Relaxed structures: Hf3Zr4N7

Biaxial strain was applied to Hf3Zr4N7 in the (100) plane. Positive strain is tensile. Indices refer to the conventional cell of the ordered crystal (C2/m). On the cubic axes of the simpler crystal in which Zr and Hf aren't told apart, (100) is of the type {221}. The atoms and the rest of the lattice relaxed, so that the only stress is the imposed one.

Hf3Zr4N7 (C2/m), relaxed in LDA (SIESTA):
{"group": "C2/m", "cell": {"a": 10.568, "b": 3.185, "c": 9.557, "beta": 95.66}, "sites": [["Hf", "2a", 0, 0, 0], ["Hf", "4i", 0.142, 0, 0.5718], ["N", "2d", 0, 0.5, 0.5], ["N", "4i", 0.0709, 0, 0.7858], ["N", "4i", 0.1387, 0.5, 0.069], ["N", "4i", 0.2182, 0, 0.3626], ["Zr", "4i", 0.073, 0.5, 0.2859], ["Zr", "4i", 0.2152, 0.5, 0.8573]]}

Hf3Zr4N7 (C2/m), +1% biaxial strain in the (100) plane, relaxed in PBE (VASP):
{"group": "C2/m", "cell": {"a": 10.636, "b": 3.263, "c": 9.792, "beta": 95.62}, "sites": [["Hf", "2a", 0, 0, 0], ["Hf", "4i", 0.1421, 0, 0.5721], ["N", "2d", 0, 0.5, 0.5], ["N", "4i", 0.0709, 0, 0.7858], ["N", "4i", 0.1386, 0.5, 0.0687], ["N", "4i", 0.2184, 0, 0.3632], ["Zr", "4i", 0.0731, 0.5, 0.2854], ["Zr", "4i", 0.2152, 0.5, 0.8573]]}

Hf3Zr4N7 (C2/m), +1% biaxial strain in the (100) plane, relaxed in LDA (SIESTA):
{"group": "C2/m", "cell": {"a": 10.48, "b": 3.217, "c": 9.653, "beta": 95.62}, "sites": [["Hf", "2a", 0, 0, 0], ["Hf", "4i", 0.142, 0, 0.5718], ["N", "2d", 0, 0.5, 0.5], ["N", "4i", 0.071, 0, 0.7858], ["N", "4i", 0.1389, 0.5, 0.0689], ["N", "4i", 0.2181, 0, 0.3628], ["Zr", "4i", 0.0729, 0.5, 0.2857], ["Zr", "4i", 0.2151, 0.5, 0.8571]]}

Hf3Zr4N7 (C2/m), +2% biaxial strain in the (100) plane, relaxed in PBE (VASP):
{"group": "C2/m", "cell": {"a": 10.557, "b": 3.295, "c": 9.889, "beta": 95.63}, "sites": [["Hf", "2a", 0, 0, 0], ["Hf", "4i", 0.1421, 0, 0.5721], ["N", "2d", 0, 0.5, 0.5], ["N", "4i", 0.071, 0, 0.7858], ["N", "4i", 0.1387, 0.5, 0.0686], ["N", "4i", 0.2183, 0, 0.3634], ["Zr", "4i", 0.073, 0.5, 0.2852], ["Zr", "4i", 0.2151, 0.5, 0.8572]]}

Hf3Zr4N7 (C2/m), +2% biaxial strain in the (100) plane, relaxed in LDA (SIESTA):
{"group": "C2/m", "cell": {"a": 10.397, "b": 3.249, "c": 9.749, "beta": 95.61}, "sites": [["Hf", "2a", 0, 0, 0], ["Hf", "4i", 0.142, 0, 0.5718], ["N", "2d", 0, 0.5, 0.5], ["N", "4i", 0.071, 0, 0.7858], ["N", "4i", 0.139, 0.5, 0.0689], ["N", "4i", 0.2181, 0, 0.363], ["Zr", "4i", 0.0729, 0.5, 0.2856], ["Zr", "4i", 0.215, 0.5, 0.8571]]}

Hf3Zr4N7 (C2/m), +3% biaxial strain in the (100) plane, relaxed in PBE (VASP):
{"group": "C2/m", "cell": {"a": 10.486, "b": 3.327, "c": 9.985, "beta": 95.68}, "sites": [["Hf", "2a", 0, 0, 0], ["Hf", "4i", 0.1422, 0, 0.572], ["N", "2d", 0, 0.5, 0.5], ["N", "4i", 0.0709, 0, 0.7858], ["N", "4i", 0.1389, 0.5, 0.0686], ["N", "4i", 0.2182, 0, 0.3637], ["Zr", "4i", 0.0729, 0.5, 0.285], ["Zr", "4i", 0.2149, 0.5, 0.8571]]}

Hf3Zr4N7 (C2/m), +3% biaxial strain in the (100) plane, relaxed in LDA (SIESTA):
{"group": "C2/m", "cell": {"a": 10.322, "b": 3.281, "c": 9.844, "beta": 95.62}, "sites": [["Hf", "2a", 0, 0, 0], ["Hf", "4i", 0.1421, 0, 0.5717], ["N", "2d", 0, 0.5, 0.5], ["N", "4i", 0.071, 0, 0.7858], ["N", "4i", 0.1391, 0.5, 0.0688], ["N", "4i", 0.218, 0, 0.3632], ["Zr", "4i", 0.0728, 0.5, 0.2855], ["Zr", "4i", 0.2149, 0.5, 0.857]]}

Hf3Zr4N7 (C2/m), +3% biaxial strain in the (100) plane, other dimensions held, relaxed in PBE (VASP):
{"group": "C2/m", "cell": {"a": 10.725, "b": 3.327, "c": 9.985, "beta": 95.8}, "sites": [["Hf", "2a", 0, 0, 0], ["Hf", "4i", 0.1424, 0, 0.572], ["N", "2d", 0, 0.5, 0.5], ["N", "4i", 0.0709, 0, 0.7858], ["N", "4i", 0.1383, 0.5, 0.0685], ["N", "4i", 0.2186, 0, 0.3638], ["Zr", "4i", 0.0729, 0.5, 0.2851], ["Zr", "4i", 0.2149, 0.5, 0.8573]]}

Hf3Zr4N7 (C2/m), +3% biaxial strain in the (100) plane, other dimensions held, relaxed in LDA (SIESTA):
{"group": "C2/m", "cell": {"a": 10.572, "b": 3.281, "c": 9.844, "beta": 95.83}, "sites": [["Hf", "2a", 0, 0, 0], ["Hf", "4i", 0.1423, 0, 0.5717], ["N", "2d", 0, 0.5, 0.5], ["N", "4i", 0.071, 0, 0.7858], ["N", "4i", 0.1387, 0.5, 0.0688], ["N", "4i", 0.2183, 0, 0.3633], ["Zr", "4i", 0.0728, 0.5, 0.2855], ["Zr", "4i", 0.2149, 0.5, 0.8572]]}
